Relaxed structures: Hf4ZrS9Te

Biaxial strain was applied to Hf4ZrS9Te in the (0001) plane. Positive strain is tensile. Indices refer to the conventional cell of the ordered crystal (P3m1). The atoms and the rest of the lattice relaxed, so that the only stress is the imposed one.

Hf4ZrS9Te (P3m1), relaxed in r2SCAN+D3(BJ) (VASP):
{"group": "P3m1", "cell": {"a": 3.657, "c": 29.841}, "sites": [["Hf", "1a", 0, 0, 0.1878], ["Hf", "1a", 0, 0, 0.4081], ["Hf", "1a", 0, 0, 0.6036], ["Hf", "1a", 0, 0, 0.7992], ["S", "1b", "1/3", "2/3", 0.0436], ["S", "1b", "1/3", "2/3", 0.4554], ["S", "1b", "1/3", "2/3", 0.651], ["S", "1b", "1/3", "2/3", 0.8466], ["S", "1c", "2/3", "1/3", 0.1429], ["S", "1c", "2/3", "1/3", 0.3603], ["S", "1c", "2/3", "1/3", 0.5561], ["S", "1c", "2/3", "1/3", 0.7517], ["S", "1c", "2/3", "1/3", 0.9464], ["Te", "1b", "1/3", "2/3", 0.2526], ["Zr", "1a", 0, 0, 0.9948]]}

Hf4ZrS9Te (P3m1), relaxed in rev-vdW-DF2 (Quantum ESPRESSO):
{"group": "P3m1", "cell": {"a": 3.651, "c": 29.786}, "sites": [["Hf", "1a", 0, 0, 0.1876], ["Hf", "1a", 0, 0, 0.4083], ["Hf", "1a", 0, 0, 0.6037], ["Hf", "1a", 0, 0, 0.7992], ["S", "1b", "1/3", "2/3", 0.044], ["S", "1b", "1/3", "2/3", 0.4565], ["S", "1b", "1/3", "2/3", 0.652], ["S", "1b", "1/3", "2/3", 0.8475], ["S", "1c", "2/3", "1/3", 0.1417], ["S", "1c", "2/3", "1/3", 0.3596], ["S", "1c", "2/3", "1/3", 0.5553], ["S", "1c", "2/3", "1/3", 0.7508], ["S", "1c", "2/3", "1/3", 0.9455], ["Te", "1b", "1/3", "2/3", 0.2536], ["Zr", "1a", 0, 0, 0.9946]]}

Hf4ZrS9Te (P3m1), -1% biaxial strain in the (0001) plane, relaxed in r2SCAN+D3(BJ) (VASP):
{"group": "P3m1", "cell": {"a": 3.62, "c": 29.985}, "sites": [["Hf", "1a", 0, 0, 0.1877], ["Hf", "1a", 0, 0, 0.4082], ["Hf", "1a", 0, 0, 0.6036], ["Hf", "1a", 0, 0, 0.7992], ["S", "1b", "1/3", "2/3", 0.0439], ["S", "1b", "1/3", "2/3", 0.4558], ["S", "1b", "1/3", "2/3", 0.6514], ["S", "1b", "1/3", "2/3", 0.8469], ["S", "1c", "2/3", "1/3", 0.1424], ["S", "1c", "2/3", "1/3", 0.3601], ["S", "1c", "2/3", "1/3", 0.5558], ["S", "1c", "2/3", "1/3", 0.7513], ["S", "1c", "2/3", "1/3", 0.946], ["Te", "1b", "1/3", "2/3", 0.253], ["Zr", "1a", 0, 0, 0.9948]]}

Hf4ZrS9Te (P3m1), -1% biaxial strain in the (0001) plane, relaxed in rev-vdW-DF2 (Quantum ESPRESSO):
{"group": "P3m1", "cell": {"a": 3.614, "c": 29.914}, "sites": [["Hf", "1a", 0, 0, 0.1876], ["Hf", "1a", 0, 0, 0.4083], ["Hf", "1a", 0, 0, 0.6037], ["Hf", "1a", 0, 0, 0.7992], ["S", "1b", "1/3", "2/3", 0.0444], ["S", "1b", "1/3", "2/3", 0.4569], ["S", "1b", "1/3", "2/3", 0.6524], ["S", "1b", "1/3", "2/3", 0.8479], ["S", "1c", "2/3", "1/3", 0.1413], ["S", "1c", "2/3", "1/3", 0.3592], ["S", "1c", "2/3", "1/3", 0.555], ["S", "1c", "2/3", "1/3", 0.7505], ["S", "1c", "2/3", "1/3", 0.9452], ["Te", "1b", "1/3", "2/3", 0.2538], ["Zr", "1a", 0, 0, 0.9946]]}

Hf4ZrS9Te (P3m1), -0.5% biaxial strain in the (0001) plane, relaxed in r2SCAN+D3(BJ) (VASP):
{"group": "P3m1", "cell": {"a": 3.638, "c": 29.906}, "sites": [["Hf", "1a", 0, 0, 0.1878], ["Hf", "1a", 0, 0, 0.4081], ["Hf", "1a", 0, 0, 0.6036], ["Hf", "1a", 0, 0, 0.7992], ["S", "1b", "1/3", "2/3", 0.0437], ["S", "1b", "1/3", "2/3", 0.4556], ["S", "1b", "1/3", "2/3", 0.6512], ["S", "1b", "1/3", "2/3", 0.8468], ["S", "1c", "2/3", "1/3", 0.1426], ["S", "1c", "2/3", "1/3", 0.3602], ["S", "1c", "2/3", "1/3", 0.5559], ["S", "1c", "2/3", "1/3", 0.7515], ["S", "1c", "2/3", "1/3", 0.9462], ["Te", "1b", "1/3", "2/3", 0.2528], ["Zr", "1a", 0, 0, 0.9948]]}

Hf4ZrS9Te (P3m1), -0.5% biaxial strain in the (0001) plane, relaxed in rev-vdW-DF2 (Quantum ESPRESSO):
{"group": "P3m1", "cell": {"a": 3.633, "c": 29.844}, "sites": [["Hf", "1a", 0, 0, 0.1876], ["Hf", "1a", 0, 0, 0.4083], ["Hf", "1a", 0, 0, 0.6037], ["Hf", "1a", 0, 0, 0.7992], ["S", "1b", "1/3", "2/3", 0.0442], ["S", "1b", "1/3", "2/3", 0.4567], ["S", "1b", "1/3", "2/3", 0.6522], ["S", "1b", "1/3", "2/3", 0.8477], ["S", "1c", "2/3", "1/3", 0.1415], ["S", "1c", "2/3", "1/3", 0.3594], ["S", "1c", "2/3", "1/3", 0.5551], ["S", "1c", "2/3", "1/3", 0.7506], ["S", "1c", "2/3", "1/3", 0.9453], ["Te", "1b", "1/3", "2/3", 0.2538], ["Zr", "1a", 0, 0, 0.9946]]}

Hf4ZrS9Te (P3m1), +0.5% biaxial strain in the (0001) plane, relaxed in r2SCAN+D3(BJ) (VASP):
{"group": "P3m1", "cell": {"a": 3.675, "c": 29.781}, "sites": [["Hf", "1a", 0, 0, 0.1879], ["Hf", "1a", 0, 0, 0.408], ["Hf", "1a", 0, 0, 0.6036], ["Hf", "1a", 0, 0, 0.7992], ["S", "1b", "1/3", "2/3", 0.0434], ["S", "1b", "1/3", "2/3", 0.4552], ["S", "1b", "1/3", "2/3", 0.6508], ["S", "1b", "1/3", "2/3", 0.8464], ["S", "1c", "2/3", "1/3", 0.1431], ["S", "1c", "2/3", "1/3", 0.3605], ["S", "1c", "2/3", "1/3", 0.5562], ["S", "1c", "2/3", "1/3", 0.7519], ["S", "1c", "2/3", "1/3", 0.9465], ["Te", "1b", "1/3", "2/3", 0.2525], ["Zr", "1a", 0, 0, 0.9948]]}

Hf4ZrS9Te (P3m1), +0.5% biaxial strain in the (0001) plane, relaxed in rev-vdW-DF2 (Quantum ESPRESSO):
{"group": "P3m1", "cell": {"a": 3.669, "c": 29.723}, "sites": [["Hf", "1a", 0, 0, 0.1876], ["Hf", "1a", 0, 0, 0.4083], ["Hf", "1a", 0, 0, 0.6037], ["Hf", "1a", 0, 0, 0.7992], ["S", "1b", "1/3", "2/3", 0.0438], ["S", "1b", "1/3", "2/3", 0.4563], ["S", "1b", "1/3", "2/3", 0.6518], ["S", "1b", "1/3", "2/3", 0.8474], ["S", "1c", "2/3", "1/3", 0.142], ["S", "1c", "2/3", "1/3", 0.3597], ["S", "1c", "2/3", "1/3", 0.5554], ["S", "1c", "2/3", "1/3", 0.751], ["S", "1c", "2/3", "1/3", 0.9457], ["Te", "1b", "1/3", "2/3", 0.2535], ["Zr", "1a", 0, 0, 0.9946]]}

Hf4ZrS9Te (P3m1), +1% biaxial strain in the (0001) plane, relaxed in r2SCAN+D3(BJ) (VASP):
{"group": "P3m1", "cell": {"a": 3.693, "c": 29.712}, "sites": [["Hf", "1a", 0, 0, 0.1879], ["Hf", "1a", 0, 0, 0.408], ["Hf", "1a", 0, 0, 0.6035], ["Hf", "1a", 0, 0, 0.7992], ["S", "1b", "1/3", "2/3", 0.0432], ["S", "1b", "1/3", "2/3", 0.455], ["S", "1b", "1/3", "2/3", 0.6506], ["S", "1b", "1/3", "2/3", 0.8462], ["S", "1c", "2/3", "1/3", 0.1433], ["S", "1c", "2/3", "1/3", 0.3607], ["S", "1c", "2/3", "1/3", 0.5564], ["S", "1c", "2/3", "1/3", 0.752], ["S", "1c", "2/3", "1/3", 0.9467], ["Te", "1b", "1/3", "2/3", 0.2523], ["Zr", "1a", 0, 0, 0.9949]]}

Hf4ZrS9Te (P3m1), +1% biaxial strain in the (0001) plane, relaxed in rev-vdW-DF2 (Quantum ESPRESSO):
{"group": "P3m1", "cell": {"a": 3.687, "c": 29.653}, "sites": [["Hf", "1a", 0, 0, 0.1877], ["Hf", "1a", 0, 0, 0.4082], ["Hf", "1a", 0, 0, 0.6036], ["Hf", "1a", 0, 0, 0.7992], ["S", "1b", "1/3", "2/3", 0.0438], ["S", "1b", "1/3", "2/3", 0.456], ["S", "1b", "1/3", "2/3", 0.6515], ["S", "1b", "1/3", "2/3", 0.8472], ["S", "1c", "2/3", "1/3", 0.1423], ["S", "1c", "2/3", "1/3", 0.3598], ["S", "1c", "2/3", "1/3", 0.5555], ["S", "1c", "2/3", "1/3", 0.7512], ["S", "1c", "2/3", "1/3", 0.946], ["Te", "1b", "1/3", "2/3", 0.2534], ["Zr", "1a", 0, 0, 0.9947]]}

Hf4ZrS9Te (P3m1), +1% biaxial strain in the (0001) plane, other dimensions held, relaxed in r2SCAN+D3(BJ) (VASP):
{"group": "P3m1", "cell": {"a": 3.693, "c": 29.873}, "sites": [["Hf", "1a", 0, 0, 0.1878], ["Hf", "1a", 0, 0, 0.408], ["Hf", "1a", 0, 0, 0.6035], ["Hf", "1a", 0, 0, 0.7992], ["S", "1b", "1/3", "2/3", 0.0431], ["S", "1b", "1/3", "2/3", 0.4547], ["S", "1b", "1/3", "2/3", 0.6504], ["S", "1b", "1/3", "2/3", 0.8461], ["S", "1c", "2/3", "1/3", 0.1435], ["S", "1c", "2/3", "1/3", 0.3608], ["S", "1c", "2/3", "1/3", 0.5566], ["S", "1c", "2/3", "1/3", 0.7523], ["S", "1c", "2/3", "1/3", 0.947], ["Te", "1b", "1/3", "2/3", 0.252], ["Zr", "1a", 0, 0, 0.9949]]}

Hf4ZrS9Te (P3m1), +1% biaxial strain in the (0001) plane, other dimensions held, relaxed in rev-vdW-DF2 (Quantum ESPRESSO):
{"group": "P3m1", "cell": {"a": 3.687, "c": 29.789}, "sites": [["Hf", "1a", 0, 0, 0.1876], ["Hf", "1a", 0, 0, 0.4082], ["Hf", "1a", 0, 0, 0.6036], ["Hf", "1a", 0, 0, 0.7992], ["S", "1b", "1/3", "2/3", 0.0435], ["S", "1b", "1/3", "2/3", 0.4559], ["S", "1b", "1/3", "2/3", 0.6514], ["S", "1b", "1/3", "2/3", 0.847], ["S", "1c", "2/3", "1/3", 0.1424], ["S", "1c", "2/3", "1/3", 0.36], ["S", "1c", "2/3", "1/3", 0.5558], ["S", "1c", "2/3", "1/3", 0.7513], ["S", "1c", "2/3", "1/3", 0.9461], ["Te", "1b", "1/3", "2/3", 0.2531], ["Zr", "1a", 0, 0, 0.9947]]}
